Monoclinic Cd2HgS2Te from first principles

The starting structure is that of CdS (F-43m), with 1/3 of the Cd replaced by Hg and 1/3 of the S replaced by Te in one ordered arrangement.

Method
We optimised the atoms and lattice with plane-wave HSE06 in VASP, keeping the symmetry. For comparison we relaxed it with r2SCAN (VASP) and the machine-learned potential PET-OMat-S.

Computing times, on virtual CPUs of a shared Intel Xeon server
Method | k-points | One run
HSE06 (VASP) | 4×4×3 | not given
r2SCAN (VASP) | 6×6×5 | not given
GLLB-SC (GPAW) | 6×6×5 | 3.5 min on 2 CPUs
B3LYP (VASP) | 4×4×3 | not given
PET-OMat-S | n/a | under 1 s on 1 CPU
One run is the wall time to compute the 6-atom cell from scratch, at fixed geometry with those k-points, plus any analysis of its bands, orbitals and charges, which differs between methods. Semilocal runs correct the energies, forces and stresses of HSE06 (VASP) for a coarse k-mesh, and a single run's time leaves them out.

Spin-orbit coupling is left out of the properties listed below, though the crystal holds Hg and Te. The formation energy's elemental references include the S8 molecule. The HSE06 k-mesh is coarse, which can put its gap about 0.05 eV off.

Structure
Monoclinic, Cm (No. 8), with a = 14.358 Å, b = 4.330 Å, c = 6.103 Å, β = 115.0°
S 2a (0.5039, 0, 0.753), 2a (0.1648, 0, 0.416)
Cd 2a (0.3345, 0, 0.372), 2a (0.6542, 0, 0.634)
Te 2a (0.8323, 0, 0.079)
Hg 2a (0.0102, 0, 0.996)

Stability
At 0 K, PET-OMat-S finds no imaginary vibration in a supercell of 48 atoms.

Properties
Band gap (eV): HSE06 gives 0.92, r2SCAN gives 0.45
Formation energy (eV/atom): HSE06 gives −0.508, r2SCAN gives −0.514, PET-OMat-S gives −0.408
Volume per atom (Å³): HSE06 gives 28.65, r2SCAN gives 28.62, PET-OMat-S gives 29.53
Bulk modulus (GPa): PET-OMat-S gives 44
Harmonic-mean electron mass (m_e): r2SCAN gives 0.072
Harmonic-mean hole mass (m_e): r2SCAN gives 0.17

In HSE06 the gap is direct; the conduction edge is mainly Cd s, Hg s and S s. vdW-DF3-opt1 typically makes a semiconductor's gap 1.2 eV too narrow. VdW-DF3-opt1 in the program Quantum ESPRESSO disagrees on the band gap, giving 0.00 eV. OptB86b-vdW in the program VASP disagrees on the band gap, giving 0.00 eV.